Relaxed structures: MgCN2

Superlattices of MgCN2 and ZnCN2 were built with (0001) interfaces. Each has n planes of Mg and then n of Zn, and n was varied. Each stands free: its atoms and lattice relaxed, so the two kinds of layer share one in-plane lattice. The two pure crystals are given unstrained, in the same structure.

MgZnC2N4 (R-3m), 1 + 1 superlattice, relaxed in PBEsol (VASP):
{"group": "R-3m", "cell": {"a": 3.242, "c": 28.143}, "sites": [["C", "6c", 0, 0, 0.2505], ["Mg", "3b", 0, 0, 0.5], ["N", "6c", 0, 0, 0.2067], ["N", "6c", 0, 0, 0.2943], ["Zn", "3a", 0, 0, 0]]}

MgZnC2N4 (R-3m), 2 + 2 superlattice, relaxed in HSE06 (VASP):
{"group": "R-3m", "cell": {"a": 3.27, "c": 56.228}, "sites": [["C", "3a", 0, 0, 0], ["C", "3b", 0, 0, 0.5], ["C", "6c", 0, 0, 0.2498], ["Mg", "6c", 0, 0, 0.3751], ["N", "6c", 0, 0, 0.0217], ["N", "6c", 0, 0, 0.228], ["N", "6c", 0, 0, 0.2715], ["N", "6c", 0, 0, 0.4782], ["Zn", "6c", 0, 0, 0.1251]]}

MgZnC2N4 (R-3m), 2 + 2 superlattice, relaxed in PBEsol (VASP):
{"group": "R-3m", "cell": {"a": 3.241, "c": 56.295}, "sites": [["C", "3a", 0, 0, 0], ["C", "3b", 0, 0, 0.5], ["C", "6c", 0, 0, 0.2505], ["Mg", "6c", 0, 0, 0.1247], ["N", "6c", 0, 0, 0.0219], ["N", "6c", 0, 0, 0.2287], ["N", "6c", 0, 0, 0.2724], ["N", "6c", 0, 0, 0.4781], ["Zn", "6c", 0, 0, 0.3747]]}

ZnCN2 (R-3m), relaxed in HSE06 (VASP):
{"group": "R-3m", "cell": {"a": 3.269, "c": 14.015}, "sites": [["C", "3b", 0, 0, 0.5], ["N", "6c", 0, 0, 0.4127], ["Zn", "3a", 0, 0, 0]]}
